Relaxed structures: TiPt3

In TiPt3, one Pt atom in 24 (site 1 of 2) was replaced by Cd or Sb. All runs used one cell of 32 atoms, in which the atoms and the lattice relaxed.

Cd substituting for Pt (site 1 of 2) in TiPt3 (P63/mmc), 1 in 24, relaxed in r2SCAN:
{"group": "C2/m", "cell": {"a": 9.597, "b": 5.57, "c": 18.194, "beta": 90.62}, "sites": [["Cd", "2b", 0, 0.5, 0], ["Pt", "2d", 0, 0.5, 0.5], ["Pt", "4e", 0.25, 0.25, 0], ["Pt", "4f", 0.25, 0.25, 0.5], ["Pt", "4i", 0.0045, 0.5, 0.7486], ["Pt", "4i", 0.165, 0, 0.3754], ["Pt", "4i", 0.1735, 0, 0.875], ["Pt", "8j", 0.075, 0.2492, 0.1257], ["Pt", "8j", 0.0853, 0.2494, 0.6244], ["Pt", "8j", 0.2455, 0.2509, 0.2512], ["Ti", "2a", 0, 0, 0], ["Ti", "2c", 0, 0, 0.5], ["Ti", "4i", 0.0053, 0, 0.7487], ["Ti", "4i", 0.1638, 0.5, 0.3765], ["Ti", "4i", 0.18, 0.5, 0.8688]]}

Cd substituting for Pt (site 1 of 2) in TiPt3 (P63/mmc), 1 in 24, relaxed in PBEsol:
{"group": "C2/m", "cell": {"a": 9.546, "b": 5.537, "c": 18.087, "beta": 90.5}, "sites": [["Cd", "2b", 0, 0.5, 0], ["Pt", "2d", 0, 0.5, 0.5], ["Pt", "4e", 0.25, 0.25, 0], ["Pt", "4f", 0.25, 0.25, 0.5], ["Pt", "4i", 0.0037, 0.5, 0.7486], ["Pt", "4i", 0.1655, 0, 0.3754], ["Pt", "4i", 0.1724, 0, 0.875], ["Pt", "8j", 0.0764, 0.2493, 0.1259], ["Pt", "8j", 0.085, 0.2497, 0.6244], ["Pt", "8j", 0.2464, 0.2509, 0.2511], ["Ti", "2a", 0, 0, 0], ["Ti", "2c", 0, 0, 0.5], ["Ti", "4i", 0.0042, 0, 0.7488], ["Ti", "4i", 0.1645, 0.5, 0.3764], ["Ti", "4i", 0.1778, 0.5, 0.8692]]}

Cd substituting for Pt (site 1 of 2) in TiPt3 (P63/mmc), 1 in 24, relaxed in r2SCAN+SOC:
{"group": "C2/m", "cell": {"a": 9.593, "b": 5.567, "c": 18.174, "beta": 90.58}, "sites": [["Cd", "2b", 0, 0.5, 0], ["Pt", "2d", 0, 0.5, 0.5], ["Pt", "4e", 0.25, 0.25, 0], ["Pt", "4f", 0.25, 0.25, 0.5], ["Pt", "4i", 0.0042, 0.5, 0.7486], ["Pt", "4i", 0.1652, 0, 0.3754], ["Pt", "4i", 0.1734, 0, 0.8751], ["Pt", "8j", 0.0755, 0.2493, 0.1259], ["Pt", "8j", 0.0852, 0.2497, 0.6244], ["Pt", "8j", 0.2459, 0.2509, 0.2512], ["Ti", "2a", 0, 0, 0], ["Ti", "2c", 0, 0, 0.5], ["Ti", "4i", 0.005, 0, 0.7487], ["Ti", "4i", 0.1641, 0.5, 0.3765], ["Ti", "4i", 0.1795, 0.5, 0.869]]}

Cd substituting for Pt (site 1 of 2) in TiPt3 (P63/mmc), 1 in 24, relaxed in HSE06:
{"group": "C2/m", "cell": {"a": 9.569, "b": 5.557, "c": 18.131, "beta": 90.79}, "sites": [["Cd", "2b", 0, 0.5, 0], ["Pt", "2d", 0, 0.5, 0.5], ["Pt", "4e", 0.25, 0.25, 0], ["Pt", "4f", 0.25, 0.25, 0.5], ["Pt", "4i", 0.0055, 0.5, 0.7484], ["Pt", "4i", 0.1645, 0, 0.3755], ["Pt", "4i", 0.1744, 0, 0.8746], ["Pt", "8j", 0.074, 0.2491, 0.1256], ["Pt", "8j", 0.0859, 0.2495, 0.6243], ["Pt", "8j", 0.2444, 0.2508, 0.2514], ["Ti", "2a", 0, 0, 0], ["Ti", "2c", 0, 0, 0.5], ["Ti", "4i", 0.0066, 0, 0.7489], ["Ti", "4i", 0.1629, 0.5, 0.3768], ["Ti", "4i", 0.1828, 0.5, 0.8683]]}

Sb substituting for Pt (site 1 of 2) in TiPt3 (P63/mmc), 1 in 24, relaxed in r2SCAN:
{"group": "C2/m", "cell": {"a": 9.647, "b": 5.55, "c": 18.288, "beta": 90.46}, "sites": [["Pt", "2d", 0, 0.5, 0.5], ["Pt", "4e", 0.25, 0.25, 0], ["Pt", "4f", 0.25, 0.25, 0.5], ["Pt", "4i", 0.0011, 0.5, 0.7463], ["Pt", "4i", 0.1654, 0, 0.3761], ["Pt", "4i", 0.1714, 0, 0.8731], ["Pt", "8j", 0.0771, 0.2472, 0.1288], ["Pt", "8j", 0.085, 0.2495, 0.6235], ["Pt", "8j", 0.2482, 0.2511, 0.2527], ["Sb", "2b", 0, 0.5, 0], ["Ti", "2a", 0, 0, 0], ["Ti", "2c", 0, 0, 0.5], ["Ti", "4i", 0.0029, 0, 0.7476], ["Ti", "4i", 0.1643, 0.5, 0.3772], ["Ti", "4i", 0.1787, 0.5, 0.8667]]}

Sb substituting for Pt (site 1 of 2) in TiPt3 (P63/mmc), 1 in 24, relaxed in PBEsol:
{"group": "C2/m", "cell": {"a": 9.596, "b": 5.521, "c": 18.17, "beta": 90.32}, "sites": [["Pt", "2d", 0, 0.5, 0.5], ["Pt", "4e", 0.25, 0.25, 0], ["Pt", "4f", 0.25, 0.25, 0.5], ["Pt", "4i", 0.0004, 0.5, 0.7467], ["Pt", "4i", 0.1659, 0, 0.376], ["Pt", "4i", 0.1701, 0, 0.8733], ["Pt", "8j", 0.0789, 0.2473, 0.1289], ["Pt", "8j", 0.0845, 0.2498, 0.6236], ["Pt", "8j", 0.2492, 0.251, 0.2525], ["Sb", "2b", 0, 0.5, 0], ["Ti", "2a", 0, 0, 0], ["Ti", "2c", 0, 0, 0.5], ["Ti", "4i", 0.0018, 0, 0.7476], ["Ti", "4i", 0.1652, 0.5, 0.377], ["Ti", "4i", 0.1758, 0.5, 0.8673]]}

Sb substituting for Pt (site 1 of 2) in TiPt3 (P63/mmc), 1 in 24, relaxed in r2SCAN+SOC:
{"group": "C2/m", "cell": {"a": 9.639, "b": 5.547, "c": 18.272, "beta": 90.46}, "sites": [["Pt", "2d", 0, 0.5, 0.5], ["Pt", "4e", 0.25, 0.25, 0], ["Pt", "4f", 0.25, 0.25, 0.5], ["Pt", "4i", 0.0014, 0.5, 0.7464], ["Pt", "4i", 0.1655, 0, 0.3761], ["Pt", "4i", 0.1718, 0, 0.8731], ["Pt", "8j", 0.0771, 0.2473, 0.129], ["Pt", "8j", 0.0851, 0.2498, 0.6235], ["Pt", "8j", 0.2481, 0.2511, 0.2527], ["Sb", "2b", 0, 0.5, 0], ["Ti", "2a", 0, 0, 0], ["Ti", "2c", 0, 0, 0.5], ["Ti", "4i", 0.0031, 0, 0.7475], ["Ti", "4i", 0.1644, 0.5, 0.3772], ["Ti", "4i", 0.1784, 0.5, 0.8669]]}

Sb substituting for Pt (site 1 of 2) in TiPt3 (P63/mmc), 1 in 24, relaxed in HSE06:
{"group": "C2/m", "cell": {"a": 9.615, "b": 5.531, "c": 18.245, "beta": 90.63}, "sites": [["Pt", "2d", 0, 0.5, 0.5], ["Pt", "4e", 0.25, 0.25, 0], ["Pt", "4f", 0.25, 0.25, 0.5], ["Pt", "4i", 0.0017, 0.5, 0.7458], ["Pt", "4i", 0.1649, 0, 0.3762], ["Pt", "4i", 0.1724, 0, 0.8728], ["Pt", "8j", 0.0755, 0.2473, 0.1287], ["Pt", "8j", 0.0856, 0.2495, 0.6233], ["Pt", "8j", 0.2472, 0.251, 0.253], ["Sb", "2b", 0, 0.5, 0], ["Ti", "2a", 0, 0, 0], ["Ti", "2c", 0, 0, 0.5], ["Ti", "4i", 0.0041, 0, 0.7479], ["Ti", "4i", 0.1633, 0.5, 0.3776], ["Ti", "4i", 0.182, 0.5, 0.8655]]}
